Magnetic moments of Ba3NiGe5O14 (P321)

The starting structure is that of Ba3FeGe5O14 (P321), with Fe replaced by Ni.

VASP relaxed the atoms and the lattice in PBE+U, with PBE PAW potentials (O, Ni_pv, Ge_d, Ba_sv_GW), a 520 eV cutoff, Gaussian smearing of 0.05 eV, U = 6.2 eV on Ni d and 3×3×4 k-points along the computed cell's own vectors. r2SCAN was run once at that geometry, with no U, from the same starting spins. The spins are collinear and spin–orbit coupling is left out, so no moment has an orbital part. An atom's moment is the part within a sphere round it, so the atoms' moments needn't add up to the cell's. In a test, such moments on V to Ni lay typically 0.2 to 0.4 μB from measured ordered moments.

Computing times, on virtual CPUs of a shared server
Method | k-points | Work | Runs | Total CPU time
PBE+U (VASP) | 3×3×4 | 1 cell of 23 atoms, relaxed | 2 | 57 min
r2SCAN (VASP) | 3×3×4 | 1 cell of 23 atoms, fixed geometry | 1 | 46 min
A total includes any relaxation, mostly from another method's geometry, and further runs for band edges, spin states, other properties or references, whose cells and meshes can differ.

The PBE+U formation energy is against the pure elements, each relaxed by the same method but with no U on Ni. It includes the fitted corrections of Wang et al. (2021) that the Materials Project uses: −0.687 eV for each O and −2.541 eV for each Ni. In a test on known compounds, such values lay typically 0.05 eV per atom from measured enthalpies, and over 0.18 in one case of ten. It doesn't show whether the crystal is stable against other compounds.

The crystal is trigonal, P321 (No. 150), with a = 8.576 Å, c = 5.359 Å. These and the sites are of the conventional cell, and the computed one has 23 atoms.

Element | Site | Position | Spin moment in PBE+U (μB) | Spin moment in r2SCAN (μB)
O | 6g | 0.1601, 0.4643, 0.3482 | 0.00 | 0.00
O | 6g | 0.2233, 0.1161, 0.2490 | 0.02 | 0.04
O | 2d | 2/3, 1/3, 0.1837 | 0.00 | 0.00
Ni | 1a | 0, 0, 0 | 1.80 | 1.70
Ge | 2d | 1/3, 2/3, 0.4953 | 0.00 | 0.00
Ge | 3f | 0, 0.2446, 1/2 | 0.00 | 0.01
Ba | 3e | 0, 0.5887, 0 | 0.00 | 0.00

Net spin moment of the 23-atom cell: PBE+U gives 2.00 μB, r2SCAN gives 2.00 μB
Formation energy: PBE+U gives −2.448 eV/atom
Volume: PBE+U gives 14.84 Å³ per atom

In PBE+U the state given has parallel spins, and a gap at the computed k-points. Its spins started with sizes of 3 μB on Ni. The crystal was relaxed from a start with parallel spins. No other order was tried, so the true one is left open. The relaxation kept the symmetry of the atoms and their starting spins. Any distortions of under 0.02 Å were then averaged out.